Relaxed structures from a DFT study of V on In's site in ZnInGaO4 (R3m); ordered model

They can include metastable forms, forms that only their symmetry keeps from distorting, and reference structures, such as a clean host or a free molecule. Many lattices were held, and may come from another functional.

A supercell with the defect (9 Ga, 8 In, 36 O, 1 V and 9 Zn atoms, charge +2), relaxed in r2SCAN:
63
Lattice="-4.9757 -8.6182 0 -9.9514 0 0 3.3171 -3.8303 -8.603" pbc="T T T"
Zn -6.632 -3.829 -8.595
Zn -3.321 -9.568 -8.544
Zn -4.971 -6.71 -8.544
Zn -1.672 -6.711 -8.504
O -1.668 -10.5 -8.069
O 0.012 -7.667 -8.066
O -4.951 -4.812 -8.069
O -1.658 -4.775 -8.067
O 1.633 -4.802 -8.063
O -8.29 -10.532 -8.048
O -4.97 -10.526 -8.033
O -6.625 -7.66 -8.033
O -3.34 -7.674 -8.009
O -1.658 -6.705 -6.154
O -6.631 -3.831 -6.227
Ga -11.608 -10.568 -6.06
Ga -8.302 -10.54 -6.074
Ga -4.97 -10.54 -6.054
Ga -9.952 -7.662 -6.096
Ga -6.636 -7.655 -6.054
Ga -3.313 -7.66 -6.051
Ga -8.27 -4.776 -6.079
Ga -5.003 -4.771 -6.059
Ga -1.658 -4.79 -6.096
O -9.969 -9.59 -6.027
O -6.637 -9.579 -6.014
O -3.299 -9.593 -6.017
O -8.291 -6.693 -6.022
O -4.98 -6.682 -6.017
O -3.336 -3.841 -6.028
O 0.011 -3.837 -6.022
O -9.987 -7.642 -4.142
O -6.627 -7.625 -4.057
O -3.288 -7.645 -4.12
O -1.659 -4.829 -4.142
O -8.118 -4.687 -4.076
O -5.158 -4.676 -4.055
O -6.628 -2.134 -4.055
O -3.349 -1.934 -4.064
O 0.036 -1.928 -4.058
In -13.244 -9.567 -3.101
In -9.971 -9.559 -3.125
In -8.317 -6.682 -3.137
In -4.954 -6.687 -3.101
In -9.944 -3.863 -3.136
In -3.311 -3.857 -3.125
In -6.63 -9.574 -2.987
In -11.605 -6.701 -3.021
V -6.62 -3.822 -2.811
O -11.602 -8.664 -2.021
O -8.321 -8.59 -2.013
O -4.942 -8.6 -1.988
O -9.908 -5.721 -2.012
O -3.351 -5.718 -2.02
O -6.642 -5.431 -2
O -8.026 -3.038 -2
O -5.239 -3.028 -1.983
O -1.648 -2.912 -2.013
Zn -11.614 -8.619 -0.029
Zn -8.289 -8.609 -0.036
Zn -9.945 -5.741 -0.018
Zn -3.32 -5.748 -0.03
Zn -1.649 -2.873 -0.035

A supercell with the defect (25 Ga, 24 In, 100 O, 1 V and 25 Zn atoms, charge +2), relaxed in r2SCAN:
175
Lattice="-8.2929 -4.7879 8.603 0 9.5758 8.603 -8.2929 4.7879 -8.603" pbc="T T T"
O -8.293 4.788 -6.191
Ga -9.923 3.847 -6.065
Ga -6.662 3.847 -6.065
Ga -8.293 6.671 -6.065
O -9.767 3.937 -4.052
O -6.819 3.937 -4.052
O -8.293 6.489 -4.052
In -13.285 1.906 -3.062
In -9.98 1.931 -3.127
In -6.606 1.931 -3.127
In -3.3 1.906 -3.062
In -11.61 4.755 -3.127
In -4.975 4.755 -3.127
In -9.923 7.677 -3.127
In -6.662 7.678 -3.127
In -8.293 10.553 -3.062
V -8.293 4.788 -2.796
O -11.571 2.895 -2.022
O -5.014 2.895 -2.022
O -8.293 3.187 -1.985
O -9.68 5.588 -1.985
O -6.906 5.588 -1.984
O -8.293 8.573 -2.022
Zn -9.956 0.008 -0.012
Zn -6.629 0.008 -0.012
Zn -11.624 2.865 -0.028
Zn -4.961 2.865 -0.027
Zn -3.321 5.738 -0.012
Zn -11.6 8.618 -0.012
Zn -8.293 8.634 -0.028
Zn -4.985 8.619 -0.012
Zn -8.293 2.884 0.093
Zn -9.942 5.74 0.093
Zn -6.643 5.74 0.092
O -9.955 1.937 0.546
O -6.63 1.937 0.546
O -11.593 4.774 0.546
O -4.992 4.774 0.546
O -9.93 7.653 0.546
O -6.655 7.653 0.546
O -13.28 1.909 0.567
O -3.306 1.909 0.567
O -8.293 4.788 0.599
O -8.293 10.546 0.567
Ga -11.61 -0.96 2.513
Ga -8.293 -0.95 2.523
Ga -4.975 -0.96 2.513
O -9.957 0.009 2.501
O -6.628 0.009 2.501
Ga -13.29 1.903 2.53
Ga -9.964 1.914 2.547
Ga -6.622 1.914 2.547
Ga -3.296 1.903 2.53
O -11.636 2.858 2.537
O -8.293 2.866 2.51
O -4.95 2.858 2.537
Ga -14.93 4.789 2.513
Ga -11.617 4.778 2.547
Ga -4.968 4.778 2.547
Ga -1.655 4.789 2.513
O -13.264 5.736 2.501
O -9.957 5.749 2.51
O -6.628 5.749 2.511
O -3.321 5.736 2.501
Ga -13.262 7.657 2.523
Ga -9.946 7.672 2.547
Ga -6.639 7.672 2.547
Ga -3.323 7.657 2.523
O -11.599 8.619 2.501
O -8.293 8.648 2.537
O -4.986 8.619 2.501
Ga -11.612 10.535 2.513
Ga -4.973 10.535 2.513
Ga -8.293 10.558 2.53
O -13.293 -0.013 2.595
O -3.293 -0.013 2.595
O -14.951 2.859 2.596
O -1.635 2.859 2.596
Ga -8.293 4.788 2.582
O -9.951 11.518 2.595
O -6.635 11.518 2.595
O -11.601 -0.975 4.469
O -8.293 -0.951 4.477
O -4.985 -0.975 4.469
O -13.316 1.888 4.528
O -9.962 1.917 4.499
O -6.624 1.917 4.499
O -3.269 1.888 4.528
O -14.937 4.804 4.469
O -11.614 4.778 4.499
O -8.293 4.788 4.507
O -4.972 4.778 4.499
O -1.648 4.804 4.469
O -13.263 7.657 4.477
O -9.945 7.669 4.499
O -6.641 7.669 4.499
O -3.322 7.658 4.477
O -11.629 10.534 4.468
O -4.956 10.534 4.469
O -8.293 10.589 4.528
In -8.293 -2.875 5.539
In -14.929 8.62 5.539
In -1.656 8.62 5.539
In -9.952 -0.001 5.56
In -6.634 -0.001 5.56
In -11.618 2.868 5.587
In -8.293 2.869 5.585
In -4.967 2.868 5.587
In -13.27 5.746 5.56
In -9.955 5.748 5.585
In -6.631 5.748 5.585
In -3.316 5.746 5.56
In -11.611 8.619 5.56
In -8.293 8.628 5.587
In -4.974 8.619 5.56
O -9.957 -1.919 6.608
O -6.628 -1.919 6.608
O -11.663 0.93 6.611
O -8.293 0.947 6.629
O -4.922 0.93 6.611
O -13.319 3.798 6.611
O -9.96 3.825 6.631
O -6.625 3.825 6.631
O -3.267 3.798 6.611
O -14.933 6.7 6.608
O -11.619 6.708 6.629
O -8.293 6.713 6.631
O -4.966 6.708 6.629
O -1.652 6.7 6.608
O -13.269 9.583 6.607
O -9.948 9.636 6.611
O -6.637 9.636 6.611
O -3.317 9.583 6.608
Zn -9.941 -1.925 8.571
Zn -6.645 -1.925 8.571
Zn -8.293 0.948 8.604
Zn -4.971 0.95 8.591
Zn -9.955 3.828 8.607
Zn -6.63 3.828 8.607
Zn -14.931 6.717 8.571
Zn -11.618 6.708 8.604
Zn -8.293 6.708 8.607
Zn -4.968 6.708 8.604
Zn -1.655 6.717 8.571
Zn -13.282 9.572 8.571
Zn -3.303 9.572 8.571
O -11.626 2.864 9.15
O -8.293 2.866 9.15
O -4.96 2.864 9.15
O -9.957 5.749 9.15
O -6.628 5.749 9.15
O -8.293 8.637 9.15
O -8.293 -2.857 9.164
O -9.961 -0.024 9.157
O -6.624 -0.024 9.157
O -13.294 5.749 9.157
O -3.291 5.749 9.157
O -14.913 8.61 9.164
O -11.625 8.639 9.157
O -4.96 8.639 9.157
O -1.672 8.61 9.165
O -8.293 0.956 11.093
Ga -8.293 2.875 11.117
O -9.958 3.827 11.098
O -6.627 3.827 11.098
Ga -9.949 5.745 11.117
Ga -6.636 5.745 11.117
O -11.611 6.704 11.093
O -8.293 6.711 11.098
O -4.974 6.704 11.093
O -8.293 2.879 13.069
O -9.946 5.743 13.069
O -6.639 5.742 13.069
O -8.293 4.788 15.221
Zn -8.293 4.788 17.199

A supercell with the defect (9 Ga, 8 In, 36 O, 1 V and 9 Zn atoms, charge +2), relaxed in HSE06:
63
Lattice="-4.9688 -8.6062 0 -9.9376 0 0 3.3125 -3.825 -8.6122" pbc="T T T"
Zn -3.315 -9.558 -8.529
Zn -4.967 -6.697 -8.529
Zn -1.669 -6.7 -8.497
O -1.661 -10.491 -8.067
O 0.013 -7.657 -8.067
O -4.947 -4.798 -8.067
O -1.657 -4.766 -8.067
O 1.634 -4.793 -8.064
O -8.278 -10.516 -8.048
O -4.968 -10.512 -8.034
O -6.62 -7.651 -8.034
O -3.335 -7.662 -8.005
O -1.655 -6.694 -6.156
O -6.624 -3.826 -6.209
Ga -11.59 -10.555 -6.058
Ga -8.29 -10.524 -6.078
Ga -4.966 -10.527 -6.058
Ga -9.938 -7.651 -6.102
Ga -6.63 -7.645 -6.058
Ga -3.308 -7.648 -6.054
Ga -8.258 -4.768 -6.079
Ga -4.998 -4.761 -6.057
Ga -1.657 -4.782 -6.102
O -9.953 -9.576 -6.028
O -6.628 -9.565 -6.008
O -3.297 -9.581 -6.024
O -8.28 -6.683 -6.024
O -4.976 -6.672 -6.024
O -3.331 -3.832 -6.028
O 0.01 -3.83 -6.024
O -9.976 -7.628 -4.149
O -6.618 -7.609 -4.056
O -3.281 -7.632 -4.129
O -1.657 -4.826 -4.149
O -8.121 -4.688 -4.073
O -5.135 -4.679 -4.055
O -6.62 -2.11 -4.054
O -3.348 -1.933 -4.06
O 0.039 -1.927 -4.056
In -8.313 -6.673 -3.155
In -9.936 -3.863 -3.155
In -13.222 -9.546 -3.12
In -9.961 -9.537 -3.147
In -4.941 -6.678 -3.12
In -3.302 -3.858 -3.146
In -6.622 -9.56 -2.998
In -11.588 -6.691 -3.027
V -6.614 -3.817 -2.788
O -11.587 -8.646 -2.036
O -8.311 -8.577 -2.031
O -4.934 -8.586 -2.009
O -9.897 -5.714 -2.028
O -3.343 -5.712 -2.035
O -6.631 -5.403 -2.011
O -7.996 -3.042 -2.01
O -5.254 -3.035 -1.997
O -1.646 -2.909 -2.031
Zn -11.599 -8.605 -0.036
Zn -8.278 -8.598 -0.045
Zn -4.967 -8.604 -0.003
Zn -9.932 -5.733 -0.027
Zn -3.315 -5.741 -0.037
Zn -1.648 -2.868 -0.044

A supercell with the defect (9 Ga, 8 In, 36 O, 1 V and 9 Zn atoms, charge +2), relaxed in PBEsol:
63
Lattice="-4.9748 -8.6167 0 -9.9497 0 0 3.3166 -3.8296 -8.5971" pbc="T T T"
Zn -6.632 -3.828 -8.591
Zn -3.319 -9.568 -8.538
Zn -4.973 -6.705 -8.537
Zn -1.673 -6.709 -8.501
O -1.666 -10.498 -8.065
O 0.013 -7.665 -8.065
O -4.951 -4.808 -8.064
O -1.658 -4.772 -8.065
O 1.633 -4.8 -8.058
O -8.289 -10.528 -8.045
O -4.97 -10.525 -8.032
O -6.626 -7.657 -8.032
O -3.342 -7.673 -8.007
O -1.658 -6.703 -6.158
O -6.631 -3.83 -6.226
Ga -11.606 -10.566 -6.051
Ga -8.3 -10.537 -6.07
Ga -4.97 -10.538 -6.053
Ga -9.951 -7.659 -6.094
Ga -6.636 -7.653 -6.052
Ga -8.269 -4.775 -6.069
Ga -5.002 -4.769 -6.051
Ga -1.659 -4.789 -6.094
O -9.966 -9.588 -6.021
O -6.636 -9.577 -6.012
O -3.3 -9.592 -6.013
Ga -3.313 -7.658 -6.049
O -8.291 -6.692 -6.015
O -4.981 -6.68 -6.013
O -3.335 -3.838 -6.022
O 0.01 -3.836 -6.015
O -9.988 -7.639 -4.139
O -6.626 -7.624 -4.052
O -3.286 -7.642 -4.118
O -1.66 -4.831 -4.139
O -8.117 -4.685 -4.069
O -3.346 -1.932 -4.058
O 0.034 -1.926 -4.053
O -5.157 -4.674 -4.049
O -6.627 -2.133 -4.048
In -13.24 -9.564 -3.102
In -9.971 -9.556 -3.127
In -8.318 -6.679 -3.138
In -4.953 -6.684 -3.103
In -9.944 -3.864 -3.138
In -3.312 -3.858 -3.126
In -6.629 -9.572 -2.981
In -11.603 -6.7 -3.015
V -6.619 -3.82 -2.789
O -11.601 -8.662 -2.017
O -8.322 -8.587 -2.013
O -4.94 -8.596 -1.987
O -9.907 -5.72 -2.008
O -3.351 -5.717 -2.016
O -6.642 -5.428 -1.99
O -8.024 -3.038 -1.99
O -5.237 -3.027 -1.974
O -1.648 -2.914 -2.013
Zn -11.613 -8.616 -0.028
Zn -8.286 -8.609 -0.039
Zn -9.943 -5.739 -0.018
Zn -3.32 -5.747 -0.029
Zn -1.65 -2.87 -0.038
